Relaxed structures: Ta4WMo5

One point defect at a time was put into Ta4WMo5: Mo vacancy (site 1 of 3); Ta vacancy (site 2 of 2). The perfect cell has 40 atoms. Its lattice was held, and the atoms relaxed.

A neutral Mo vacancy (site 1 of 3) in Ta4WMo5 (P4/mmm), 40-atom cell, relaxed in r2SCAN:
{"group": "I4/mmm", "cell": {"a": 6.405, "c": 32.096}, "sites": [["Mo", "2a", 0, 0, 0], ["Mo", "4c", 0, 0.5, 0], ["Mo", "4e", 0, 0, 0.1006], ["Mo", "4e", 0, 0, 0.2017], ["Mo", "4e", 0, 0, 0.2986], ["Mo", "4e", 0, 0, 0.3995], ["Mo", "8g", 0, 0.5, 0.1001], ["Mo", "8g", 0, 0.5, 0.2016], ["Ta", "16m", 0.2489, 0.2489, 0.4502], ["Ta", "16m", 0.25, 0.25, 0.3498], ["W", "8f", 0.25, 0.25, 0.25]]}

A neutral Mo vacancy (site 1 of 3) in Ta4WMo5 (P4/mmm), 40-atom cell, relaxed in PBEsol:
{"group": "I4/mmm", "cell": {"a": 6.366, "c": 31.892}, "sites": [["Mo", "2a", 0, 0, 0], ["Mo", "4c", 0, 0.5, 0], ["Mo", "4e", 0, 0, 0.1004], ["Mo", "4e", 0, 0, 0.2016], ["Mo", "4e", 0, 0, 0.2987], ["Mo", "4e", 0, 0, 0.3995], ["Mo", "8g", 0, 0.5, 0.1001], ["Mo", "8g", 0, 0.5, 0.2014], ["Ta", "16m", 0.2488, 0.2488, 0.4503], ["Ta", "16m", 0.25, 0.25, 0.3498], ["W", "8f", 0.25, 0.25, 0.25]]}

A neutral Ta vacancy (site 2 of 2) in Ta4WMo5 (P4/mmm), 40-atom cell, relaxed in r2SCAN:
{"group": "I4mm", "cell": {"a": 6.405, "c": 32.096}, "sites": [["Mo", "8c", 0.2476, 0.2476, 0.249], ["Mo", "8c", 0.2477, 0.2477, 0.1501], ["Mo", "8c", 0.2496, 0.2496, 0.8502], ["Mo", "8c", 0.2498, 0.2498, 0.4518], ["Mo", "8c", 0.2499, 0.2499, 0.5489], ["Ta", "2a", 0, 0, 0.0996], ["Ta", "2a", 0, 0, 0.3001], ["Ta", "2a", 0, 0, 0.4001], ["Ta", "2a", 0, 0, 0.5993], ["Ta", "2a", 0, 0, 0.6997], ["Ta", "2a", 0, 0, 0.8004], ["Ta", "2a", 0, 0, 0.9009], ["Ta", "4b", 0, 0.5, 0.1001], ["Ta", "4b", 0, 0.5, 0.1996], ["Ta", "4b", 0, 0.5, 0.2994], ["Ta", "4b", 0, 0.5, 0.4004], ["W", "2a", 0, 0, 0.0006], ["W", "2a", 0, 0, 0.4998], ["W", "4b", 0, 0.5, 0.0003]]}

A neutral Ta vacancy (site 2 of 2) in Ta4WMo5 (P4/mmm), 40-atom cell, relaxed in PBEsol:
{"group": "I4mm", "cell": {"a": 6.366, "c": 31.892}, "sites": [["Mo", "8c", 0.248, 0.248, 0.249], ["Mo", "8c", 0.2481, 0.2481, 0.1501], ["Mo", "8c", 0.2497, 0.2497, 0.8502], ["Mo", "8c", 0.2498, 0.2498, 0.4517], ["Mo", "8c", 0.2499, 0.2499, 0.5491], ["Ta", "2a", 0, 0, 0.0998], ["Ta", "2a", 0, 0, 0.3], ["Ta", "2a", 0, 0, 0.4002], ["Ta", "2a", 0, 0, 0.5995], ["Ta", "2a", 0, 0, 0.6996], ["Ta", "2a", 0, 0, 0.8001], ["Ta", "2a", 0, 0, 0.9009], ["Ta", "4b", 0, 0.5, 0.1], ["Ta", "4b", 0, 0.5, 0.1996], ["Ta", "4b", 0, 0.5, 0.2995], ["Ta", "4b", 0, 0.5, 0.4004], ["W", "2a", 0, 0, 0.0006], ["W", "2a", 0, 0, 0.4999], ["W", "4b", 0, 0.5, 0.0002]]}
